Relaxed structures from a DFT study of interstitial Ag in C (Fd-3m)

They can include metastable forms and reference structures, such as a clean host or a free molecule. Learned potentials proposed many of the starting structures, and made any amorphous part.

A periodic cell (AgC128, charge -1), relaxed in HSE06:
129
Lattice="7.1195 -7.1195 0 7.1195 0 7.1195 0 -7.1195 7.1195" pbc="T T T"
C 1.338 -0.451 1.338
C 6.681 -5.78 1.354
C 4.912 -3.999 1.365
C 3.129 -2.22 1.354
C 7.553 -8.44 2.236
C 5.76 -6.664 2.224
C 3.993 -4.886 2.249
C 2.22 -3.07 2.28
C 6.668 -7.576 3.089
C 4.843 -5.78 3.102
C 8.48 -5.793 3.106
C 3.107 -3.989 3.143
C 6.64 -4 3.117
C 1.335 -2.209 3.128
C 4.897 -2.224 3.125
C 3.148 -0.464 3.085
C 7.564 -10.216 4.029
C 9.348 -8.474 3.973
C 5.777 -8.45 4.017
C 3.978 -6.681 4.025
C 7.536 -6.712 3.953
C 2.218 -4.885 4.033
C 5.713 -4.931 3.967
C 3.992 -3.107 4.022
C 6.488 -5.977 4.716
C 10.461 -5.9 4.737
C 8.469 -7.605 4.808
C 6.68 -9.325 4.912
C 4.862 -7.589 4.921
C 3.102 -5.783 4.918
C 1.332 -3.992 4.917
C 4.856 -3.995 4.912
C 3.106 -2.214 4.899
C 6.625 -2.2 4.91
C 4.927 -0.457 4.89
C 9.13 -4.391 5.123
C 9.492 -6.769 5.51
Ag 7.387 -4.509 5.584
C 7.567 -12.008 5.804
C 5.801 -10.222 5.803
C 9.337 -10.219 5.799
C 4 -8.468 5.799
C 7.584 -8.426 5.784
C 11.097 -8.422 5.791
C 2.218 -6.679 5.804
C 5.751 -6.694 5.77
C 3.986 -4.885 5.803
C 5.669 -3.029 5.848
C 8.89 -5.594 5.88
C 10.215 -7.526 6.641
C 6.685 -11.115 6.695
C 4.92 -9.33 6.696
C 8.452 -9.322 6.684
C 3.115 -7.571 6.686
C 6.702 -7.516 6.672
C 1.334 -5.783 6.692
C 4.886 -5.772 6.684
C 12.05 -5.789 6.694
C 3.099 -3.991 6.693
C 8.454 -2.256 6.688
C 4.814 -2.157 6.694
C 6.678 -0.449 6.694
C 10.331 -3.989 6.783
C 6.402 -3.77 6.936
C 8.387 -5.571 7.102
C 7.565 -13.794 7.579
C 5.8 -12.009 7.588
C 9.339 -12.008 7.579
C 4.058 -10.22 7.617
C 7.569 -10.22 7.58
C 11.082 -10.207 7.592
C 2.226 -8.466 7.571
C 5.814 -8.429 7.568
C 9.321 -8.415 7.566
C 12.871 -8.423 7.585
C 4.007 -6.672 7.567
C 11.094 -6.637 7.563
C 5.716 -4.858 7.635
C 7.515 -3.055 7.65
C 7.555 -6.633 7.652
C 9.362 -4.773 7.769
C 8.453 -11.117 8.472
C 6.682 -9.334 8.47
C 10.205 -9.319 8.474
C 4.914 -7.553 8.454
C 8.443 -7.553 8.497
C 11.984 -7.539 8.461
C 3.121 -5.782 8.455
C 6.65 -5.755 8.505
C 10.232 -5.752 8.516
C 4.851 -3.993 8.499
C 6.657 -2.173 8.503
C 8.446 -3.916 8.568
C 9.355 -13.803 9.332
C 11.134 -12.007 9.344
C 4.021 -8.458 9.334
C 7.569 -12.004 9.366
C 5.781 -10.234 9.351
C 9.331 -10.232 9.37
C 12.889 -10.217 9.376
C 7.572 -8.458 9.375
C 11.105 -8.442 9.363
C 5.805 -6.662 9.351
C 9.336 -6.668 9.385
C 7.555 -4.865 9.398
C 10.284 -11.124 10.207
C 4.946 -5.788 10.211
C 8.428 -9.371 10.285
C 12.011 -9.334 10.255
C 6.682 -7.563 10.253
C 10.214 -7.573 10.267
C 8.449 -5.774 10.27
C 6.672 -3.985 10.27
C 11.255 -13.856 11.043
C 9.552 -12.1 11.029
C 12.922 -12.011 11.139
C 7.446 -10.205 11.123
C 11.143 -10.236 11.135
C 5.783 -8.448 11.142
C 7.569 -6.678 11.149
C 9.331 -8.481 11.161
C 12.045 -11.122 12.032
C 10.258 -9.363 12.042
C 8.451 -7.578 12.041
C 6.686 -5.784 12.034
C 12.923 -13.802 12.919
C 11.207 -12.047 12.916
C 7.559 -8.472 12.922
C 9.484 -10.277 12.972

A periodic cell (AgC128, charge +3), relaxed in HSE06:
129
Lattice="7.1195 -7.1195 0 7.1195 0 7.1195 0 -7.1195 7.1195" pbc="T T T"
C 6.676 -5.781 1.347
C 1.298 -0.432 1.328
C 4.907 -3.997 1.355
C 3.118 -2.167 1.392
C 7.542 -8.448 2.23
C 5.779 -6.669 2.232
C 4.01 -4.888 2.238
C 2.231 -3.087 2.26
C 6.659 -7.559 3.121
C 4.897 -5.781 3.123
C 8.411 -5.771 3.131
C 3.124 -4 3.124
C 6.695 -4.015 3.122
C 4.984 -2.3 3.111
C 1.301 -2.228 3.127
C 2.853 -0.435 3.124
C 7.562 -10.23 4.012
C 9.283 -8.478 4.024
C 5.78 -8.449 4.011
C 4.008 -6.67 4.01
C 7.536 -6.667 4.014
C 2.233 -4.892 4.01
C 5.787 -4.892 4.01
C 4.018 -3.127 4.001
C 4.95 -0.714 4.823
C 6.678 -9.333 4.899
C 4.897 -7.557 4.899
C 8.411 -7.552 4.91
C 3.123 -5.781 4.898
C 6.664 -5.774 4.906
C 1.341 -4.004 4.895
C 4.904 -4.007 4.9
C 8.417 -3.95 4.942
C 6.73 -2.256 4.911
C 3.107 -2.244 4.886
C 9.819 -5.517 5.189
C 7.586 -12.007 5.795
C 5.801 -10.203 5.808
C 9.345 -10.243 5.78
C 7.564 -8.455 5.788
C 11.12 -8.507 5.769
C 4.01 -8.444 5.791
C 2.233 -6.669 5.786
C 5.788 -6.671 5.786
C 9.274 -6.677 5.824
C 4.01 -4.894 5.785
C 7.538 -4.87 5.809
C 5.794 -3.118 5.79
C 6.687 -11.122 6.68
C 4.908 -9.326 6.683
C 8.469 -9.346 6.67
C 3.123 -7.557 6.676
C 6.696 -7.559 6.663
C 10.251 -7.556 6.672
C 1.34 -5.785 6.674
C 4.904 -5.78 6.67
C 8.419 -5.737 6.729
C 3.121 -4.008 6.67
C 6.668 -3.989 6.689
C 4.899 -2.238 6.68
C 8.454 -2.192 6.705
C 6.691 -0.46 6.691
C 12.014 -5.767 6.777
C 10.183 -3.879 6.801
C 5.828 -8.469 7.529
C 4.018 -6.682 7.548
C 7.556 -13.785 7.565
C 5.797 -11.998 7.594
C 9.343 -12.019 7.553
C 4.021 -10.167 7.632
C 7.586 -10.239 7.564
C 11.128 -10.237 7.559
C 9.361 -8.457 7.559
C 12.895 -8.454 7.569
C 2.23 -8.419 7.591
C 7.587 -6.673 7.562
C 11.119 -6.672 7.593
C 5.795 -4.889 7.559
C 9.328 -4.856 7.623
C 7.562 -3.097 7.582
C 6.709 -9.355 8.445
C 4.987 -7.576 8.371
C 8.483 -7.564 8.449
C 3.102 -5.795 8.427
C 6.734 -5.769 8.418
C 4.899 -3.999 8.436
C 8.47 -11.132 8.456
C 10.25 -9.348 8.454
C 12.014 -7.566 8.466
C 10.234 -5.773 8.477
C 8.455 -3.973 8.487
C 6.662 -2.218 8.46
C 5.901 -6.705 9.217
C 9.279 -13.775 9.318
C 7.564 -12.011 9.347
C 11.119 -12.032 9.276
C 5.827 -10.267 9.334
C 9.362 -10.245 9.346
C 12.896 -10.23 9.343
C 4.198 -8.454 9.345
C 7.606 -8.468 9.333
C 11.126 -8.453 9.348
C 7.585 -4.882 9.347
C 9.355 -6.671 9.351
C 4.936 -5.89 9.917
C 10.254 -11.134 10.247
C 8.483 -9.351 10.236
C 12.015 -9.335 10.234
C 6.73 -7.585 10.214
C 10.244 -7.561 10.24
C 8.473 -5.78 10.236
C 6.698 -3.984 10.214
C 4.157 -7.3 10.485
C 9.273 -11.983 11.139
C 13.013 -11.954 11.114
C 7.584 -10.234 11.126
C 11.123 -10.21 11.13
C 5.894 -8.566 11.102
C 9.355 -8.449 11.129
C 7.595 -6.68 11.117
Ag 11.481 -13.078 11.742
C 12.03 -11.012 12.037
C 10.235 -9.324 12.027
C 8.472 -7.563 12.018
C 6.739 -5.783 12.017
C 12.98 -13.818 12.941
C 9.329 -10.179 12.943
C 7.583 -8.45 12.917
C 11.032 -11.843 13.108

A periodic cell (AgC128, charge +2, atomic moments summing to 0.8 μB), relaxed in DD-RSH-CAM:
129
Lattice="7.1195 -7.1195 0 7.1195 0 7.1195 0 -7.1195 7.1195" pbc="T T T"
Ag 6.55 -6.581 0.512
C 4.776 -3.919 1.34
C 3.092 -2.227 1.324
C 1.495 -0.473 1.396
C 6.545 -5.169 1.972
C 7.557 -8.43 2.221
C 3.936 -4.889 2.237
C 2.194 -3.114 2.219
C 5.734 -6.587 2.43
C 8.57 -5.858 3.114
C 6.43 -4.075 3.052
C 3.068 -4.004 3.122
C 1.319 -2.222 3.113
C 4.853 -2.219 3.106
C 3.18 -0.489 3.144
C 6.671 -7.545 3.153
C 4.777 -5.787 3.207
C 7.55 -10.237 4.007
C 5.778 -8.459 4.013
C 9.338 -8.462 4.006
C 3.941 -6.7 4.031
C 7.579 -6.674 4.005
C 2.194 -4.907 4.012
C 3.967 -3.119 4.006
C 5.673 -4.902 4.053
C 8.435 -4.046 4.849
C 6.641 -2.321 4.804
C 4.849 -0.48 4.842
C 6.668 -9.347 4.897
C 4.879 -7.576 4.896
C 8.454 -7.568 4.897
C 3.092 -5.801 4.898
C 6.66 -5.785 4.885
C 10.24 -5.799 4.891
C 1.319 -4.012 4.903
C 4.852 -4.019 4.907
C 3.086 -2.236 4.89
C 7.556 -12.024 5.813
C 5.777 -10.23 5.783
C 9.338 -10.239 5.783
C 3.999 -8.469 5.776
C 7.561 -8.462 5.784
C 11.093 -8.473 5.772
C 2.239 -6.698 5.776
C 5.781 -6.688 5.775
C 9.336 -6.682 5.781
C 4.003 -4.906 5.777
C 7.551 -4.911 5.766
C 5.76 -3.155 5.761
C 6.487 -0.769 6.358
C 3.179 -3.981 6.637
C 4.851 -2.282 6.645
C 6.668 -11.091 6.697
C 4.879 -9.348 6.668
C 8.454 -9.349 6.677
C 3.13 -7.58 6.664
C 6.671 -7.577 6.669
C 10.215 -7.575 6.669
C 4.908 -5.796 6.663
C 8.441 -5.796 6.664
C 11.941 -5.764 6.676
C 1.496 -5.732 6.655
C 6.67 -4.021 6.658
C 10.2 -4.009 6.657
C 8.447 -2.252 6.654
C 9.506 -11.934 7.507
C 3.94 -10.213 7.545
C 12.857 -8.57 7.514
C 2.239 -8.47 7.547
C 7.559 -3.131 7.548
C 5.722 -11.812 7.648
C 7.578 -10.242 7.571
C 11.134 -10.244 7.556
C 5.781 -8.47 7.557
C 9.337 -8.463 7.563
C 4.039 -6.691 7.555
C 7.556 -6.688 7.557
C 11.072 -6.672 7.572
C 5.792 -4.906 7.555
C 9.315 -4.901 7.555
C 8.293 -13.432 7.941
C 8.567 -11.135 8.389
C 10.24 -9.353 8.446
C 4.908 -7.582 8.449
C 8.44 -7.581 8.448
C 6.675 -5.797 8.448
C 4.92 -4.006 8.448
C 8.438 -4.012 8.447
C 6.68 -2.238 8.433
C 6.66 -9.362 8.46
C 11.949 -7.566 8.474
C 3.222 -5.784 8.461
C 10.191 -5.786 8.458
C 7.974 -12.389 8.981
C 11.174 -12.014 9.35
C 9.367 -10.254 9.331
C 5.674 -10.194 9.343
C 12.913 -10.235 9.342
C 4.004 -8.469 9.338
C 7.551 -8.48 9.334
C 5.792 -6.69 9.338
C 9.316 -6.69 9.343
C 7.554 -4.905 9.34
C 9.507 -13.859 9.431
C 11.107 -8.466 9.356
C 10.258 -11.136 10.228
C 8.434 -9.396 10.199
C 12.02 -9.348 10.233
C 6.671 -7.587 10.222
C 10.201 -7.587 10.234
C 4.92 -5.796 10.238
C 8.438 -5.798 10.231
C 6.676 -4.01 10.233
C 7.53 -10.345 11.02
C 11.134 -13.809 11.118
C 9.367 -12.033 11.111
C 12.912 -12.021 11.127
C 11.129 -10.243 11.12
C 5.76 -8.484 11.089
C 9.322 -8.493 11.108
C 7.559 -6.696 11.113
C 12.019 -11.13 12.014
C 10.226 -9.362 12.002
C 8.447 -7.591 11.991
C 6.679 -5.812 12.003
C 12.855 -13.853 12.788
C 7.578 -8.545 12.819
C 11.104 -12.007 12.894
C 9.322 -10.256 12.872

A periodic cell (AgC128, charge +1), relaxed in DD-RSH-CAM:
129
Lattice="7.1195 -7.1195 0 7.1195 0 7.1195 0 -7.1195 7.1195" pbc="T T T"
Ag 6.478 -6.562 0.553
C 4.778 -3.915 1.34
C 3.093 -2.225 1.323
C 1.507 -0.462 1.4
C 6.561 -5.147 1.989
C 7.567 -8.427 2.212
C 3.938 -4.889 2.236
C 2.196 -3.113 2.218
C 5.733 -6.59 2.448
C 8.574 -5.865 3.101
C 6.432 -4.067 3.059
C 3.07 -4.003 3.122
C 1.32 -2.221 3.112
C 4.854 -2.215 3.11
C 3.183 -0.484 3.146
C 6.674 -7.549 3.152
C 4.778 -5.785 3.211
C 7.554 -10.237 4.007
C 5.78 -8.461 4.012
C 9.341 -8.462 4.005
C 3.941 -6.699 4.033
C 7.582 -6.675 4.001
C 2.196 -4.907 4.012
C 3.969 -3.118 4.007
C 5.673 -4.896 4.058
C 8.435 -4.047 4.846
C 6.654 -2.314 4.811
C 4.853 -0.472 4.844
C 6.669 -9.348 4.895
C 4.88 -7.577 4.895
C 8.455 -7.569 4.895
C 3.093 -5.803 4.9
C 6.662 -5.784 4.883
C 10.237 -5.799 4.886
C 1.319 -4.014 4.904
C 4.854 -4.015 4.911
C 3.088 -2.234 4.891
C 7.567 -12.033 5.817
C 5.78 -10.232 5.782
C 9.341 -10.239 5.782
C 3.999 -8.469 5.776
C 7.562 -8.462 5.783
C 11.096 -8.472 5.772
C 2.24 -6.695 5.778
C 5.783 -6.688 5.774
C 9.336 -6.682 5.779
C 4.005 -4.904 5.778
C 7.552 -4.91 5.765
C 5.763 -3.151 5.763
C 6.522 -0.725 6.4
C 3.182 -3.979 6.642
C 6.673 -11.092 6.694
C 8.455 -9.35 6.676
C 4.88 -9.349 6.667
C 3.131 -7.58 6.665
C 6.672 -7.577 6.667
C 10.213 -7.576 6.668
C 4.909 -5.795 6.663
C 8.441 -5.796 6.663
C 11.932 -5.767 6.659
C 1.509 -5.725 6.665
C 6.672 -4.02 6.657
C 10.199 -4.008 6.655
C 4.853 -2.281 6.653
C 8.447 -2.246 6.651
C 9.509 -11.94 7.492
C 3.94 -10.212 7.545
C 12.85 -8.575 7.501
C 2.24 -8.466 7.549
C 7.559 -3.127 7.548
C 5.724 -11.798 7.645
C 7.581 -10.245 7.57
C 11.134 -10.245 7.551
C 5.783 -8.471 7.557
C 9.336 -8.465 7.562
C 4.041 -6.691 7.554
C 7.556 -6.688 7.556
C 11.065 -6.674 7.57
C 5.794 -4.906 7.555
C 9.316 -4.9 7.554
C 8.214 -13.46 7.907
C 8.572 -11.146 8.38
C 10.237 -9.358 8.445
C 4.91 -7.582 8.449
C 8.441 -7.582 8.448
C 6.676 -5.797 8.448
C 4.919 -4.007 8.447
C 8.438 -4.011 8.446
C 6.679 -2.233 8.431
C 6.662 -9.363 8.46
C 11.934 -7.584 8.474
C 3.218 -5.789 8.456
C 10.191 -5.787 8.458
C 7.975 -12.403 8.964
C 11.173 -12.019 9.345
C 9.364 -10.261 9.326
C 5.674 -10.189 9.347
C 12.915 -10.235 9.34
C 4.005 -8.467 9.341
C 7.552 -8.48 9.334
C 5.794 -6.69 9.338
C 9.316 -6.69 9.344
C 7.555 -4.904 9.341
C 9.51 -13.872 9.423
C 11.1 -8.472 9.357
C 10.258 -11.139 10.224
C 8.434 -9.399 10.198
C 12.02 -9.35 10.231
C 6.672 -7.588 10.224
C 10.199 -7.589 10.236
C 4.919 -5.797 10.237
C 8.438 -5.798 10.233
C 6.677 -4.01 10.235
C 7.527 -10.344 11.021
C 11.134 -13.813 11.119
C 9.365 -12.038 11.103
C 12.914 -12.023 11.128
C 11.13 -10.245 11.118
C 5.763 -8.482 11.093
C 9.32 -8.492 11.109
C 7.559 -6.697 11.117
C 12.019 -11.132 12.013
C 10.226 -9.363 12.001
C 8.446 -7.593 11.998
C 6.678 -5.813 12.01
C 12.851 -13.863 12.786
C 7.57 -8.546 12.818
C 11.099 -12.007 12.89
C 9.32 -10.254 12.872

A periodic cell (AgC128, atomic moments summing to 0.7 μB), relaxed in DD-RSH-CAM:
129
Lattice="7.1195 -7.1195 0 7.1195 0 7.1195 0 -7.1195 7.1195" pbc="T T T"
Ag 6.364 -6.297 0.362
C 3.094 -2.232 1.321
C 4.799 -3.901 1.378
C 1.47 -0.46 1.392
C 6.614 -5.029 2.011
C 7.561 -8.429 2.206
C 3.954 -4.897 2.231
C 2.197 -3.12 2.217
C 5.741 -6.598 2.394
C 6.672 -7.543 3.127
C 8.575 -5.864 3.095
C 3.074 -4.015 3.118
C 6.45 -4.025 3.11
C 1.314 -2.226 3.107
C 4.848 -2.206 3.122
C 3.166 -0.488 3.129
C 4.799 -5.792 3.193
C 7.553 -10.242 4.005
C 5.781 -8.461 4.006
C 9.334 -8.47 3.999
C 3.95 -6.698 4.028
C 7.577 -6.674 3.988
C 2.198 -4.912 4.011
C 3.966 -3.126 4.008
C 5.681 -4.896 4.063
C 6.659 -2.301 4.83
C 4.836 -0.516 4.801
C 6.668 -9.353 4.897
C 4.883 -7.58 4.894
C 8.446 -7.573 4.885
C 3.095 -5.805 4.901
C 6.664 -5.786 4.881
C 10.22 -5.804 4.867
C 1.317 -4.019 4.902
C 4.854 -4.019 4.916
C 8.439 -4.045 4.853
C 3.08 -2.25 4.888
C 7.567 -12.029 5.82
C 5.784 -10.24 5.802
C 9.339 -10.248 5.781
C 4.002 -8.472 5.781
C 7.562 -8.465 5.78
C 11.086 -8.495 5.763
C 2.236 -6.695 5.786
C 5.785 -6.69 5.773
C 9.325 -6.693 5.771
C 4.004 -4.907 5.779
C 7.554 -4.912 5.767
C 5.765 -3.147 5.772
C 6.51 -0.709 6.444
C 11.827 -5.948 6.516
C 3.181 -3.987 6.644
C 6.71 -11.049 6.729
C 4.885 -9.355 6.674
C 8.467 -9.344 6.677
C 3.128 -7.583 6.668
C 6.673 -7.58 6.668
C 10.187 -7.61 6.663
C 4.909 -5.799 6.663
C 8.442 -5.801 6.661
C 1.496 -5.736 6.682
C 6.673 -4.021 6.66
C 10.216 -4.026 6.659
C 4.859 -2.276 6.663
C 8.449 -2.248 6.655
C 9.508 -11.955 7.495
C 12.854 -8.544 7.522
C 11.041 -6.724 7.534
C 3.959 -10.227 7.552
C 7.62 -10.214 7.572
C 11.135 -10.247 7.552
C 2.232 -8.467 7.552
C 5.787 -8.472 7.563
C 9.333 -8.475 7.559
C 4.039 -6.695 7.555
C 7.558 -6.691 7.557
C 5.794 -4.909 7.555
C 9.323 -4.908 7.553
C 7.559 -3.127 7.55
C 8.123 -13.473 7.919
C 5.927 -11.632 7.872
C 8.596 -11.144 8.385
C 10.243 -9.358 8.448
C 4.908 -7.585 8.449
C 8.446 -7.583 8.449
C 6.677 -5.8 8.448
C 10.207 -5.798 8.441
C 4.918 -4.011 8.448
C 8.441 -4.016 8.444
C 6.676 -2.228 8.433
C 6.672 -9.349 8.475
C 11.961 -7.585 8.459
C 3.21 -5.796 8.452
C 7.987 -12.396 8.978
C 11.169 -12.025 9.343
C 9.375 -10.259 9.334
C 12.914 -10.237 9.339
C 3.999 -8.47 9.34
C 7.558 -8.472 9.341
C 5.793 -6.693 9.338
C 9.326 -6.691 9.34
C 7.557 -4.908 9.34
C 9.491 -13.877 9.407
C 5.671 -10.159 9.394
C 11.11 -8.47 9.352
C 10.262 -11.142 10.229
C 8.44 -9.394 10.207
C 12.02 -9.354 10.233
C 6.672 -7.588 10.228
C 10.207 -7.589 10.236
C 4.913 -5.804 10.232
C 8.442 -5.802 10.232
C 6.675 -4.014 10.232
C 7.53 -10.325 11.048
C 11.119 -13.827 11.1
C 9.358 -12.041 11.098
C 12.911 -12.03 11.124
C 11.136 -10.252 11.126
C 5.758 -8.492 11.089
C 9.325 -8.491 11.117
C 7.557 -6.698 11.119
C 12.024 -11.148 12.024
C 10.231 -9.367 12.006
C 8.443 -7.592 12.01
C 6.658 -5.826 11.999
C 12.795 -13.927 12.73
C 7.559 -8.533 12.844
C 11.096 -12.038 12.878
C 9.33 -10.26 12.88

A periodic cell (AgC128, charge -1), relaxed in DD-RSH-CAM:
129
Lattice="7.1195 -7.1195 0 7.1195 0 7.1195 0 -7.1195 7.1195" pbc="T T T"
C 1.338 -0.451 1.338
C 6.681 -5.78 1.354
C 4.912 -3.998 1.365
C 3.129 -2.22 1.354
C 7.552 -8.441 2.236
C 5.761 -6.664 2.224
C 3.993 -4.886 2.25
C 2.219 -3.07 2.281
C 6.669 -7.576 3.09
C 4.844 -5.779 3.103
C 8.48 -5.793 3.106
C 3.107 -3.989 3.143
C 6.642 -3.999 3.117
C 1.335 -2.209 3.128
C 4.897 -2.224 3.126
C 3.148 -0.464 3.085
C 7.564 -10.216 4.029
C 9.347 -8.474 3.973
C 5.777 -8.45 4.017
C 3.979 -6.68 4.025
C 7.536 -6.712 3.954
C 2.218 -4.885 4.033
C 5.715 -4.931 3.968
C 3.993 -3.107 4.022
C 6.489 -5.978 4.716
C 10.461 -5.9 4.737
C 8.469 -7.605 4.808
C 6.681 -9.325 4.912
C 4.862 -7.59 4.921
C 3.102 -5.783 4.918
C 1.332 -3.992 4.917
C 4.857 -3.995 4.912
C 3.106 -2.214 4.899
C 6.627 -2.2 4.909
C 4.927 -0.457 4.89
C 9.129 -4.397 5.125
C 9.49 -6.768 5.51
Ag 7.382 -4.502 5.583
C 7.567 -12.008 5.804
C 5.801 -10.222 5.803
C 9.337 -10.219 5.8
C 3.999 -8.469 5.798
C 7.584 -8.426 5.784
C 11.096 -8.422 5.791
C 2.218 -6.679 5.804
C 5.752 -6.694 5.769
C 3.986 -4.885 5.803
C 5.669 -3.029 5.849
C 8.893 -5.594 5.883
C 10.215 -7.525 6.64
C 6.686 -11.114 6.695
C 4.919 -9.33 6.695
C 8.452 -9.321 6.684
C 3.114 -7.572 6.686
C 6.702 -7.515 6.672
C 1.334 -5.783 6.692
C 4.887 -5.772 6.684
C 12.05 -5.788 6.694
C 3.099 -3.991 6.693
C 8.453 -2.257 6.687
C 4.814 -2.158 6.693
C 6.678 -0.449 6.694
C 10.331 -3.989 6.783
C 6.399 -3.769 6.941
C 8.39 -5.574 7.103
C 7.565 -13.794 7.579
C 5.8 -12.009 7.588
C 9.339 -12.008 7.579
C 4.057 -10.221 7.617
C 7.569 -10.219 7.58
C 11.082 -10.207 7.592
C 2.226 -8.467 7.57
C 5.813 -8.429 7.568
C 9.321 -8.414 7.566
C 12.871 -8.423 7.585
C 4.007 -6.672 7.567
C 11.095 -6.636 7.562
C 5.715 -4.858 7.636
C 7.556 -6.632 7.652
C 7.514 -3.056 7.65
C 9.361 -4.774 7.769
C 8.453 -11.117 8.472
C 6.682 -9.333 8.47
C 10.206 -9.319 8.473
C 4.914 -7.553 8.454
C 8.443 -7.552 8.496
C 11.985 -7.539 8.461
C 3.12 -5.782 8.455
C 6.65 -5.755 8.505
C 10.233 -5.751 8.516
C 4.85 -3.994 8.5
C 6.658 -2.174 8.503
C 8.447 -3.917 8.569
C 9.355 -13.803 9.332
C 11.132 -12.007 9.344
C 4.02 -8.458 9.335
C 7.57 -12.004 9.366
C 5.782 -10.234 9.351
C 9.331 -10.231 9.369
C 12.889 -10.218 9.376
C 7.572 -8.457 9.373
C 11.105 -8.442 9.363
C 5.805 -6.661 9.351
C 9.337 -6.668 9.385
C 7.555 -4.865 9.399
C 10.283 -11.125 10.208
C 4.946 -5.789 10.211
C 8.429 -9.369 10.282
C 12.012 -9.334 10.255
C 6.682 -7.562 10.253
C 10.215 -7.572 10.267
C 8.449 -5.774 10.271
C 6.673 -3.986 10.27
C 11.254 -13.855 11.043
C 9.551 -12.1 11.03
C 12.922 -12.011 11.139
C 7.448 -10.201 11.119
C 11.143 -10.237 11.135
C 5.783 -8.448 11.143
C 7.569 -6.677 11.149
C 9.331 -8.481 11.16
C 12.045 -11.122 12.032
C 10.256 -9.365 12.042
C 8.451 -7.578 12.041
C 6.687 -5.784 12.034
C 12.923 -13.802 12.919
C 11.207 -12.048 12.915
C 7.559 -8.472 12.921
C 9.481 -10.28 12.97

A periodic cell (AgC128, charge +3), relaxed in DD-RSH-CAM:
129
Lattice="7.1195 -7.1195 0 7.1195 0 7.1195 0 -7.1195 7.1195" pbc="T T T"
C 6.675 -5.781 1.346
C 1.299 -0.431 1.328
C 4.908 -3.997 1.355
C 3.122 -2.164 1.395
C 7.542 -8.448 2.231
C 5.778 -6.669 2.232
C 4.01 -4.888 2.238
C 2.233 -3.085 2.261
C 6.658 -7.559 3.121
C 4.897 -5.781 3.124
C 8.406 -5.77 3.132
C 3.126 -3.999 3.125
C 6.695 -4.014 3.123
C 4.989 -2.298 3.115
C 1.302 -2.228 3.128
C 2.847 -0.428 3.13
C 7.561 -10.231 4.012
C 9.281 -8.476 4.027
C 5.779 -8.449 4.011
C 4.008 -6.671 4.01
C 7.532 -6.667 4.014
C 2.235 -4.892 4.01
C 5.787 -4.892 4.01
C 4.02 -3.125 4.002
C 4.966 -0.708 4.84
C 6.677 -9.334 4.899
C 4.897 -7.558 4.899
C 8.406 -7.552 4.911
C 3.124 -5.781 4.898
C 6.663 -5.773 4.906
C 1.341 -4.006 4.894
C 4.905 -4.006 4.901
C 8.415 -3.949 4.944
C 6.734 -2.256 4.912
C 3.109 -2.242 4.887
C 9.798 -5.515 5.196
C 7.582 -12.012 5.79
C 5.799 -10.207 5.805
C 9.345 -10.243 5.779
C 7.562 -8.456 5.788
C 11.123 -8.505 5.77
C 4.01 -8.443 5.791
C 2.234 -6.67 5.786
C 5.787 -6.671 5.787
C 9.268 -6.679 5.825
C 4.011 -4.894 5.785
C 7.535 -4.868 5.811
C 5.794 -3.116 5.791
C 6.686 -11.125 6.677
C 4.91 -9.326 6.682
C 8.469 -9.347 6.669
C 3.125 -7.556 6.678
C 6.697 -7.558 6.663
C 10.249 -7.555 6.673
C 1.34 -5.785 6.672
C 4.906 -5.779 6.671
C 8.416 -5.734 6.731
C 3.121 -4.008 6.67
C 6.667 -3.987 6.69
C 4.898 -2.238 6.682
C 8.457 -2.193 6.707
C 6.691 -0.461 6.69
C 12.011 -5.769 6.771
C 10.186 -3.881 6.8
C 5.828 -8.468 7.528
C 4.02 -6.68 7.549
C 7.555 -13.786 7.564
C 5.796 -12.001 7.591
C 9.343 -12.02 7.553
C 4.022 -10.167 7.631
C 7.586 -10.241 7.561
C 11.128 -10.237 7.56
C 9.36 -8.458 7.558
C 12.896 -8.453 7.57
C 2.232 -8.418 7.593
C 7.587 -6.672 7.563
C 11.119 -6.672 7.592
C 5.796 -4.888 7.559
C 9.329 -4.854 7.623
C 7.563 -3.096 7.583
C 6.709 -9.357 8.444
C 4.992 -7.573 8.372
C 8.483 -7.564 8.448
C 3.105 -5.794 8.428
C 6.738 -5.767 8.417
C 4.9 -3.996 8.436
C 8.469 -11.133 8.455
C 10.25 -9.348 8.455
C 12.013 -7.565 8.467
C 10.235 -5.772 8.477
C 8.458 -3.971 8.486
C 6.663 -2.218 8.46
C 5.904 -6.701 9.216
C 9.277 -13.772 9.319
C 7.561 -12.01 9.347
C 11.123 -12.03 9.277
C 5.827 -10.267 9.335
C 9.361 -10.246 9.345
C 12.897 -10.228 9.344
C 4.208 -8.451 9.349
C 7.606 -8.469 9.332
C 11.125 -8.453 9.348
C 9.356 -6.672 9.35
C 7.589 -4.881 9.346
C 4.956 -5.871 9.921
C 10.253 -11.134 10.248
C 8.483 -9.352 10.236
C 12.015 -9.334 10.235
C 6.732 -7.585 10.213
C 10.244 -7.561 10.24
C 8.475 -5.78 10.234
C 6.699 -3.985 10.213
C 4.157 -7.308 10.475
C 9.266 -11.982 11.14
C 13.006 -11.966 11.103
C 7.584 -10.234 11.128
C 11.122 -10.211 11.131
C 5.895 -8.566 11.108
C 9.356 -8.451 11.128
C 7.598 -6.682 11.115
Ag 11.448 -13.084 11.733
C 12.029 -11.019 12.034
C 10.236 -9.326 12.028
C 8.474 -7.564 12.019
C 6.734 -5.79 12.01
C 12.973 -13.826 12.931
C 9.33 -10.179 12.944
C 7.586 -8.45 12.918
C 11.037 -11.847 13.107
